Relaxed structures: NbRhNi

The amount of Ti in NbRhNi was varied, by putting it in place of one Nb atom (next to 2 Nb, 4 Ni and 6 Rh) in cells of 36, 24 and 12 atoms. In each cell the atoms and the lattice relaxed.

NbRhNi (Amm2), relaxed in PBEsol (our DFT code):
{"group": "Amm2", "cell": {"a": 3.852, "b": 3.607, "c": 11.91}, "sites": [["Nb", "2a", 0, 0, 0.001], ["Nb", "2b", 0.5, 0, 0.196], ["Ni", "2a", 0, 0, 0.3457], ["Ni", "2b", 0.5, 0, 0.5237], ["Rh", "2a", 0, 0, 0.6774], ["Rh", "2b", 0.5, 0, 0.8562]]}

NbRhNi (Amm2), relaxed in LDA (VASP):
{"group": "Amm2", "cell": {"a": 3.839, "b": 3.591, "c": 11.855}, "sites": [["Nb", "2a", 0, 0, 0.001], ["Nb", "2b", 0.5, 0, 0.1959], ["Ni", "2a", 0, 0, 0.3453], ["Ni", "2b", 0.5, 0, 0.5238], ["Rh", "2a", 0, 0, 0.6775], ["Rh", "2b", 0.5, 0, 0.8564]]}

NbRhNi (Amm2), relaxed in optPBE-vdW (VASP):
{"group": "Amm2", "cell": {"a": 3.941, "b": 3.607, "c": 12.179}, "sites": [["Nb", "2a", 0, 0, 0.0001], ["Nb", "2b", 0.5, 0, 0.1971], ["Ni", "2a", 0, 0, 0.3448], ["Ni", "2b", 0.5, 0, 0.5259], ["Rh", "2a", 0, 0, 0.6752], ["Rh", "2b", 0.5, 0, 0.857]]}

NbRhNi (Amm2), relaxed in r2SCAN+rVV10 (our DFT code):
{"group": "Amm2", "cell": {"a": 3.876, "b": 3.588, "c": 11.995}, "sites": [["Nb", "2a", 0, 0, 0.0002], ["Nb", "2b", 0.5, 0, 0.1964], ["Ni", "2a", 0, 0, 0.3458], ["Ni", "2b", 0.5, 0, 0.5245], ["Rh", "2a", 0, 0, 0.6768], ["Rh", "2b", 0.5, 0, 0.8563]]}

NbRhNi (Amm2), relaxed in HSE06 (our DFT code):
{"group": "Amm2", "cell": {"a": 3.973, "b": 3.42, "c": 12.283}, "sites": [["Nb", "2a", 0, 0, 0.9965], ["Nb", "2b", 0.5, 0, 0.1989], ["Ni", "2a", 0, 0, 0.3433], ["Ni", "2b", 0.5, 0, 0.5305], ["Rh", "2a", 0, 0, 0.6723], ["Rh", "2b", 0.5, 0, 0.8586]]}

Ti substituting for Nb (next to 2 Nb, 4 Ni and 6 Rh) in NbRhNi (Amm2), 8.33% Ti, relaxed in r2SCAN (our DFT code):
{"group": "Imm2", "cell": {"a": 7.77, "b": 10.742, "c": 12.042}, "sites": [["Nb", "2a", 0, 0, 0.0533], ["Nb", "4c", 0.2477, 0.5, 0.7494], ["Nb", "4d", 0, 0.1675, 0.5533], ["Nb", "4d", 0, 0.3312, 0.0539], ["Nb", "8e", 0.2497, 0.3336, 0.2502], ["Ni", "2a", 0, 0, 0.7246], ["Ni", "2b", 0, 0.5, 0.2249], ["Ni", "4c", 0.2491, 0, 0.9037], ["Ni", "4d", 0, 0.1665, 0.226], ["Ni", "4d", 0, 0.3334, 0.7258], ["Ni", "8e", 0.25, 0.3331, 0.9044], ["Rh", "2a", 0, 0, 0.3932], ["Rh", "2b", 0, 0.5, 0.8945], ["Rh", "4c", 0.2498, 0.5, 0.0731], ["Rh", "4d", 0, 0.1666, 0.8932], ["Rh", "4d", 0, 0.3349, 0.3942], ["Rh", "8e", 0.2485, 0.3356, 0.5736], ["Ti", "2b", 0, 0.5, 0.5512]]}

Ti substituting for Nb (next to 2 Nb, 4 Ni and 6 Rh) in NbRhNi (Amm2), 8.33% Ti, relaxed in PBEsol (our DFT code):
{"group": "Imm2", "cell": {"a": 7.69, "b": 10.795, "c": 11.905}, "sites": [["Nb", "2b", 0, 0.5, 0.946], ["Nb", "4c", 0.2476, 0, 0.2517], ["Nb", "4d", 0, 0.1688, 0.9455], ["Nb", "4d", 0, 0.3327, 0.446], ["Nb", "8e", 0.2497, 0.1664, 0.7509], ["Ni", "2a", 0, 0, 0.7737], ["Ni", "2b", 0, 0.5, 0.2742], ["Ni", "4c", 0.2492, 0.5, 0.0963], ["Ni", "4d", 0, 0.1665, 0.2729], ["Ni", "4d", 0, 0.3335, 0.7727], ["Ni", "8e", 0.2499, 0.1669, 0.0957], ["Rh", "2a", 0, 0, 0.1053], ["Rh", "2b", 0, 0.5, 0.6067], ["Rh", "4c", 0.2497, 0, 0.9278], ["Rh", "4d", 0, 0.1652, 0.6056], ["Rh", "4d", 0, 0.3335, 0.1065], ["Rh", "8e", 0.2484, 0.1646, 0.4273], ["Ti", "2a", 0, 0, 0.4484]]}

Ti substituting for Nb (next to 2 Nb, 4 Ni and 6 Rh) in NbRhNi (Amm2), 8.33% Ti, relaxed in optPBE-vdW (VASP):
{"group": "Imm2", "cell": {"a": 7.859, "b": 10.812, "c": 12.163}, "sites": [["Nb", "2b", 0, 0.5, 0.947], ["Nb", "4c", 0.2478, 0, 0.2507], ["Nb", "4d", 0, 0.1688, 0.9465], ["Nb", "4d", 0, 0.3326, 0.4469], ["Nb", "8e", 0.2497, 0.1665, 0.7501], ["Ni", "2a", 0, 0, 0.7757], ["Ni", "2b", 0, 0.5, 0.2762], ["Ni", "4c", 0.2492, 0.5, 0.0957], ["Ni", "4d", 0, 0.1665, 0.275], ["Ni", "4d", 0, 0.3335, 0.7748], ["Ni", "8e", 0.25, 0.333, 0.5949], ["Rh", "2a", 0, 0, 0.1059], ["Rh", "2b", 0, 0.5, 0.6071], ["Rh", "4c", 0.2496, 0, 0.9258], ["Rh", "4d", 0, 0.1651, 0.6061], ["Rh", "4d", 0, 0.3334, 0.1072], ["Rh", "8e", 0.2485, 0.1645, 0.4254], ["Ti", "2a", 0, 0, 0.4491]]}

Ti substituting for Nb (next to 2 Nb, 4 Ni and 6 Rh) in NbRhNi (Amm2), 8.33% Ti, relaxed in r2SCAN+rVV10 (our DFT code):
{"group": "Imm2", "cell": {"a": 7.736, "b": 10.74, "c": 11.987}, "sites": [["Nb", "2a", 0, 0, 0.0536], ["Nb", "4c", 0.2476, 0.5, 0.7491], ["Nb", "4d", 0, 0.1675, 0.5536], ["Nb", "4d", 0, 0.3311, 0.0542], ["Nb", "8e", 0.2497, 0.3335, 0.2498], ["Ni", "2a", 0, 0, 0.7252], ["Ni", "2b", 0, 0.5, 0.2256], ["Ni", "4c", 0.2492, 0, 0.9034], ["Ni", "4d", 0, 0.1664, 0.2265], ["Ni", "4d", 0, 0.3335, 0.7263], ["Ni", "8e", 0.25, 0.3331, 0.9042], ["Rh", "2a", 0, 0, 0.3934], ["Rh", "2b", 0, 0.5, 0.8947], ["Rh", "4c", 0.2498, 0.5, 0.0727], ["Rh", "4d", 0, 0.1666, 0.8934], ["Rh", "4d", 0, 0.3349, 0.3944], ["Rh", "8e", 0.2484, 0.3357, 0.5732], ["Ti", "2b", 0, 0.5, 0.5515]]}

Ti substituting for Nb (next to 2 Nb, 4 Ni and 6 Rh) in NbRhNi (Amm2), 12.5% Ti, relaxed in r2SCAN (our DFT code):
24
Lattice="-3.8777 1.7892 6.0229 -3.8777 -1.7892 -6.0229 0 -5.3668 6.0226" pbc="T T T"
Rh -3.887 -1.812 -2.13
Ni -5.817 -1.789 -0.297
Ni -1.939 -1.795 -0.295
Nb -3.89 -3.575 -0.007
Nb -3.872 -0.002 0.005
Nb -0.006 -0.002 0.005
Rh -5.817 -3.581 1.727
Rh -1.939 -3.566 1.738
Rh -5.817 0.006 1.722
Rh -1.939 -0.014 1.746
Ni -3.886 -1.791 1.85
Ni -3.881 -5.365 1.86
Nb -5.817 -1.787 3.649
Ti -1.939 -1.793 3.629
Nb -5.817 -5.355 3.665
Nb -1.939 -5.377 3.654
Rh -3.866 -3.555 3.899
Rh -3.868 -0.022 3.893
Ni -5.817 -3.565 5.733
Ni -1.939 -3.584 5.739
Nb -3.866 -1.786 6.015
Ni -3.874 -3.576 7.883
Ni -3.87 -0.002 7.872
Rh -3.889 -1.766 9.922

Ti substituting for Nb (next to 2 Nb, 4 Ni and 6 Rh) in NbRhNi (Amm2), 12.5% Ti, relaxed in PBEsol (our DFT code):
24
Lattice="-3.8376 1.7991 5.9488 -3.8376 -1.7991 -5.9488 0 -5.3988 5.9492" pbc="T T T"
Rh -3.848 -1.82 -2.113
Ni -5.756 -1.8 -0.275
Ni -1.919 -1.806 -0.272
Nb -3.85 -3.598 -0.021
Rh -5.756 -3.602 1.71
Rh -1.919 -3.589 1.718
Rh -5.756 0.004 1.704
Rh -1.919 -0.012 1.726
Ni -3.841 -5.397 1.837
Ni -3.844 -1.801 1.826
Nb -5.756 -5.385 3.629
Nb -1.919 -5.411 3.618
Nb -5.756 -1.798 3.612
Ti -1.919 -1.804 3.589
Rh -3.825 -3.578 3.839
Rh -3.827 -0.021 3.836
Ni -5.756 -3.588 5.678
Ni -1.919 -3.604 5.685
Nb -3.832 -5.4 5.939
Nb -0.006 -5.4 5.939
Nb -3.826 -1.798 5.927
Ni -3.834 -3.597 7.785
Ni -3.831 -0.002 7.775
Rh -3.85 -1.779 9.787

Ti substituting for Nb (next to 2 Nb, 4 Ni and 6 Rh) in NbRhNi (Amm2), 12.5% Ti, relaxed in optPBE-vdW (VASP):
24
Lattice="-3.9254 1.7984 6.0851 -3.9254 -1.7984 -6.0851 0 -5.3964 6.0855" pbc="T T T"
Rh -3.935 -1.821 -2.137
Ni -5.888 -1.798 -0.309
Ni -1.963 -1.804 -0.306
Nb -3.936 -3.597 -0.008
Nb -3.919 0 0.002
Nb -0.006 0 0.002
Rh -5.888 -3.601 1.74
Rh -5.888 0.008 1.735
Rh -1.963 -3.588 1.751
Rh -1.963 -0.013 1.76
Ni -3.929 -5.395 1.892
Ni -3.933 -1.8 1.877
Nb -5.888 -5.384 3.7
Nb -1.963 -5.406 3.69
Nb -5.888 -1.797 3.682
Ti -1.963 -1.803 3.662
Rh -3.914 -3.576 3.949
Rh -3.916 -0.022 3.948
Ni -5.888 -3.586 5.778
Ni -1.963 -3.604 5.784
Nb -3.915 -1.798 6.077
Ni -3.922 -3.596 7.977
Ni -3.918 -0.002 7.962
Rh -3.937 -1.777 10.034

Ti substituting for Nb (next to 2 Nb, 4 Ni and 6 Rh) in NbRhNi (Amm2), 12.5% Ti, relaxed in r2SCAN+rVV10 (our DFT code):
24
Lattice="-3.8618 1.7883 5.9949 -3.8618 -1.7883 -5.9949 0 -5.3644 5.9948" pbc="T T T"
Rh -3.872 -1.811 -2.124
Ni -5.793 -1.789 -0.289
Ni -1.931 -1.795 -0.287
Nb -3.874 -3.574 -0.011
Nb -3.856 -0.002 0
Nb -0.006 -0.002 0
Rh -5.793 -3.579 1.722
Rh -1.931 -3.565 1.732
Rh -5.793 0.006 1.715
Rh -1.931 -0.014 1.739
Ni -3.865 -5.362 1.85
Ni -3.869 -1.79 1.838
Nb -1.931 -5.375 3.641
Nb -5.793 -1.786 3.636
Ti -1.931 -1.792 3.615
Nb -5.793 -5.353 3.652
Rh -3.849 -3.553 3.875
Rh -3.851 -0.023 3.87
Ni -5.793 -3.564 5.712
Ni -1.931 -3.582 5.718
Nb -3.85 -1.786 5.984
Ni -3.858 -3.574 7.844
Ni -3.854 -0.002 7.833
Rh -3.874 -1.765 9.87

Ti substituting for Nb (next to 2 Nb, 4 Ni and 6 Rh) in NbRhNi (Amm2), 25% Ti, relaxed in r2SCAN (our DFT code):
12
Lattice="-3.8705 3.5636 -0.0002 3.8705 3.5636 -0.0002 0 -1.7815 -6.0141" pbc="T T T"
Rh -1.935 1.751 -4.281
Rh 1.935 1.814 -4.278
Ni 0.02 0 -4.166
Ni -0.02 3.564 -4.166
Nb -1.935 3.561 -2.372
Ti 1.935 3.567 -2.375
Rh 0.003 1.782 -2.125
Rh -0.003 5.345 -2.126
Ni -1.935 1.785 -0.293
Ni 1.935 1.777 -0.269
Nb 0.012 3.564 -0.007
Nb 3.858 3.564 -0.007

Ti substituting for Nb (next to 2 Nb, 4 Ni and 6 Rh) in NbRhNi (Amm2), 25% Ti, relaxed in PBEsol (our DFT code):
12
Lattice="-3.833 3.58 -0.0001 3.833 3.58 -0.0001 0 -1.7899 -5.9466" pbc="T T T"
Rh -1.916 1.763 -4.233
Rh 1.916 1.818 -4.228
Ni 0.016 0 -4.119
Ni -0.016 3.58 -4.119
Nb -1.916 3.577 -2.338
Ti 1.916 3.583 -2.345
Rh 0.003 1.79 -2.11
Rh -0.003 5.37 -2.11
Ni -1.916 1.792 -0.273
Ni 1.916 1.787 -0.253
Nb 0.012 3.58 -0.019
Nb 3.821 3.58 -0.019

Ti substituting for Nb (next to 2 Nb, 4 Ni and 6 Rh) in NbRhNi (Amm2), 25% Ti, relaxed in LDA (VASP):
12
Lattice="-3.8175 3.554 -0.0001 3.8175 3.554 -0.0001 0 -1.7769 -5.9221" pbc="T T T"
Rh -1.909 1.743 -4.216
Rh 1.909 1.813 -4.21
Ni 0.017 0 -4.092
Ni -0.017 3.554 -4.092
Nb -1.909 3.55 -2.325
Ti 1.909 3.558 -2.337
Rh 0.004 1.777 -2.105
Rh -0.004 5.331 -2.105
Ni -1.909 1.775 -0.282
Ni 1.909 1.776 -0.256
Nb 0.013 3.554 -0.019
Nb 3.805 3.554 -0.019

Ti substituting for Nb (next to 2 Nb, 4 Ni and 6 Rh) in NbRhNi (Amm2), 25% Ti, relaxed in optPBE-vdW (VASP):
12
Lattice="-3.9181 3.5841 0 3.9181 3.5841 0 0 -1.792 -6.0779" pbc="T T T"
Rh -1.959 1.76 -4.331
Rh 1.959 1.825 -4.329
Ni 0.02 0 -4.2
Ni -0.02 3.584 -4.2
Nb -1.959 3.581 -2.4
Ti 1.959 3.587 -2.402
Rh 0.004 1.792 -2.137
Rh -0.004 5.376 -2.137
Ni -1.959 1.793 -0.31
Ni 1.959 1.79 -0.285
Nb 0.01 3.584 -0.007
Nb 3.908 3.584 -0.007

Ti substituting for Nb (next to 2 Nb, 4 Ni and 6 Rh) in NbRhNi (Amm2), 25% Ti, relaxed in r2SCAN+rVV10 (our DFT code):
12
Lattice="-3.8558 3.5601 -0.0002 3.8558 3.5601 -0.0002 0 -1.7798 -5.9883" pbc="T T T"
Rh -1.928 1.749 -4.261
Rh 1.928 1.813 -4.257
Ni -0.019 3.561 -4.15
Ni 0.019 0 -4.15
Nb -1.928 3.557 -2.359
Ti 1.928 3.563 -2.361
Rh 0.004 1.78 -2.12
Rh -0.004 5.34 -2.12
Ni -1.928 1.783 -0.288
Ni 1.928 1.776 -0.264
Nb 0.013 3.56 -0.01
Nb 3.843 3.56 -0.01
